YZrF6 (Fm-3m)

This crystal was derived from ScZrF6 (Fm-3m) by replacing Sc by Y.

r2SCAN: meta-GGA DFT (our DFT code), gave the structure
HSE06: hybrid DFT (our DFT code), relaxed for itself
PBEsol: plane-wave DFT (our DFT code), relaxed for itself
SevenNet-0: machine-learned potential, relaxed for itself

Computing times, on virtual CPUs of a shared AMD EPYC server
Method | k-points | One run
r2SCAN (our DFT code) | 8×8×8 | 33 s on 1 CPU
PBEsol (our DFT code) | 8×8×8 | 22 s on 1 CPU
SCAN (VASP) | 8×8×8 | not given
MS0 (VASP) | 8×8×8 | not given
HSE06 (our DFT code) | 7×7×7 | 33 s on 6 CPUs
SevenNet-0 | n/a | under 1 s on 1 CPU
One run is the wall time to compute the 8-atom cell from scratch, at fixed geometry with those k-points, plus any analysis of its bands, orbitals and charges, which differs between methods.

HSE06 tends to make a metal's bands too wide and its moments too large, so a GGA is often nearer to measurement. The density of states is a broadened average over interpolated bands, and can be 20% or more from the value at the Fermi level itself.

Formation energy (eV/atom): r2SCAN gives −3.932, HSE06 gives −3.815, PBEsol gives −3.668, SevenNet-0 gives −3.615
Volume per atom (Å³): r2SCAN gives 19.67, HSE06 gives 19.61, PBEsol gives 19.39, SevenNet-0 gives 20.42
Bulk modulus (GPa): PBEsol gives 84
Density of states at E_F (states/eV per atom): r2SCAN gives 0.99, HSE06 gives 0.82, PBEsol gives 0.85
Shear modulus (GPa): PBEsol gives 22
Highest phonon at Γ (cm⁻¹): r2SCAN gives 530, PBEsol gives 533, SevenNet-0 gives 452

It has no band gap in r2SCAN, and the states at the Fermi level are mainly Zr d. It has none in HSE06 either.

At 0 K, r2SCAN finds no imaginary vibration at the zone centre, though HSE06 finds it unstable against strain.

The crystal is cubic (Fm-3m). Its primitive cell in extended XYZ format, in Å:
8
Lattice="0 4.2848 4.2848 4.2848 0 4.2848 4.2848 4.2848 0" pbc="T T T"
F 2.187 4.285 4.285
F 6.383 4.285 4.285
F 4.285 2.187 4.285
F 4.285 6.383 4.285
F 4.285 4.285 2.187
F 4.285 4.285 6.383
Y 0 0 0
Zr 4.285 4.285 4.285